Computed properties of Mn2Zn2N (P4/mmm)

This crystal was derived from Co4N (Pm-3m) by replacing Co by Cu, then replacing 50% of the Cu by Mn in an ordered pattern, then replacing Cu by Zn.

Method
We optimised the atoms and lattice with plane-wave PBEsol in VASP, keeping the symmetry. For comparison we relaxed it with the machine-learned potential MACE-MPA-0.

Computing times, on virtual CPUs of a shared Intel Xeon server
Method | k-points | One run
PBEsol (VASP) | 9×9×9 | not given
MGGAC (VASP) | 9×9×9 | not given
r2SCAN (GPAW) | 9×9×9 | 4.7 min on 8 CPUs
MACE-MPA-0 | n/a | under 1 s on 1 CPU
PBEsol+DMFT (w2dynamics) | 16×14×14 | not given
One run is the wall time to compute the 5-atom cell from scratch, at fixed geometry with those k-points, plus any analysis of its bands, orbitals and charges, which differs between methods. DMFT's k-points and times are for primitive cells, which can have fewer atoms, and one run covers its bands and all the iterations of its loop.

A machine-learned potential finds that this structure, once disturbed, distorts and gains at least 361 meV per atom. The formation energy's elemental references include antiferromagnetic fcc Mn. The anisotropy is the energy with the spins across an axis, as a mean over such directions, less that with them along it. Here that axis is the crystal's main axis of symmetry. It is the spin-orbit part alone, with no dipolar or shape energy, for a perfectly ordered crystal at 0 K, from the magnetic force theorem on a finer k-mesh than the one listed (in the first method, 16×16×18). In tests on 17 metals, PBEsol gave the measured sign for 16, but came within a factor of two for only 10. Bulk Mn2Zn2N was computed with parallel spins. At its relaxed geometry under PBEsol, one antiparallel start ends about 35 meV per magnetic atom higher, and no other order was tried.

Structure
data_Mn2Zn2N
_symmetry_space_group_name_H-M 'P4/mmm'
_symmetry_Int_Tables_number 123
_cell_length_a 4.128
_cell_length_b 4.128
_cell_length_c 3.572
_cell_angle_alpha 90
_cell_angle_beta 90
_cell_angle_gamma 90
loop_
_atom_site_label
_atom_site_fract_x
_atom_site_fract_y
_atom_site_fract_z
N1 0.5 0.5 0.5
Mn1 0 0 0
Mn2 0.5 0.5 0
Zn1 0 0.5 0.5

Properties
Formation energy (eV/atom): PBEsol gives 0.314, MACE-MPA-0 gives 0.271
Spin moment per atom (μB): PBEsol gives 0.85
Volume per atom (Å³): PBEsol gives 12.18, MACE-MPA-0 gives 12.69
Magnetocrystalline anisotropy (positive for an easy axis), in meV/atom: PBEsol gives 0.072

It has no band gap in PBEsol, and the states at the Fermi level are mainly Mn d. r2SCAN in the program GPAW disagrees on the spin moment per atom, giving 1.49 μB. MGGAC in the program VASP disagrees on the spin moment per atom, giving 1.39 μB. The hybrid HSE06 in the program VASP has no result, as it failed a test of convergence. Dynamical mean-field theory (PBEsol+DMFT in w2dynamics; U = 6.8 eV and J = 0.76 eV on Mn d; a static U of 6 eV on N p) describes the paramagnet at 600 K. Such results depend on U and J, and some true Mott insulators stay metals. The paramagnet is a bad metal, in which d electrons of Mn scatter too strongly to form quasiparticles, so it has no mass enhancement. It has unscreened d moments of up to 3.5 μB.

Stability
At 0 K, PBEsol finds it unstable, with imaginary vibration at the zone centre (down to 74i cm⁻¹). In PBEsol it is unstable against its elements.